Relaxed structures: HfTi2GeO8

In HfTi2GeO8, every Ti atom was replaced by Zr or Sn. Each began in the structure of HfTi2GeO8, and the atoms and the lattice relaxed within its symmetry.

HfTi2GeO8 (Cm), relaxed in PBE (GPAW):
{"group": "Cm", "cell": {"a": 10.677, "b": 3.858, "c": 7.654, "beta": 111.25}, "sites": [["Ge", "2a", 0.2426, 0, 0.375], ["Hf", "2a", 0.2564, 0, 0.8763], ["O", "2a", 0.0433, 0, 0.7668], ["O", "2a", 0.0457, 0, 0.2758], ["O", "2a", 0.2004, 0, 0.5919], ["O", "2a", 0.2061, 0, 0.1138], ["O", "2a", 0.2885, 0.5, 0.395], ["O", "2a", 0.3114, 0.5, 0.9162], ["O", "2a", 0.4367, 0, 0.469], ["O", "2a", 0.4719, 0, 0.9776], ["Ti", "2a", 0.008, 0, 0.001], ["Ti", "2a", 0.489, 0.5, 0.4917]]}

HfZr2GeO8 (Cm), relaxed in PBE (GPAW):
{"group": "Cm", "cell": {"a": 11.197, "b": 3.967, "c": 7.846, "beta": 110.7}, "sites": [["Ge", "2a", 0.2435, 0, 0.3752], ["Hf", "2a", 0.2557, 0, 0.8749], ["O", "2a", 0.0544, 0, 0.7726], ["O", "2a", 0.0568, 0, 0.2819], ["O", "2a", 0.2075, 0, 0.5947], ["O", "2a", 0.2119, 0, 0.1164], ["O", "2a", 0.2844, 0.5, 0.3931], ["O", "2a", 0.3031, 0.5, 0.9067], ["O", "2a", 0.4283, 0, 0.4655], ["O", "2a", 0.4583, 0, 0.9722], ["Zr", "2a", 0.007, 0, 0.0033], ["Zr", "2a", 0.4891, 0.5, 0.4933]]}

HfZr2GeO8 (Cm), held on the lattice of HfTi2GeO8, relaxed in PBE (GPAW):
{"group": "Cm", "cell": {"a": 10.677, "b": 3.858, "c": 7.654, "beta": 111.25}, "sites": [["Ge", "2a", 0.2423, 0, 0.375], ["Hf", "2a", 0.2569, 0, 0.8754], ["O", "2a", 0.0515, 0, 0.7694], ["O", "2a", 0.0517, 0, 0.2789], ["O", "2a", 0.2108, 0, 0.5963], ["O", "2a", 0.2194, 0, 0.122], ["O", "2a", 0.2746, 0.5, 0.3906], ["O", "2a", 0.3015, 0.5, 0.9274], ["O", "2a", 0.4309, 0, 0.4694], ["O", "2a", 0.464, 0, 0.9499], ["Zr", "2a", 0.0088, 0, 0.0032], ["Zr", "2a", 0.4875, 0.5, 0.4926]]}
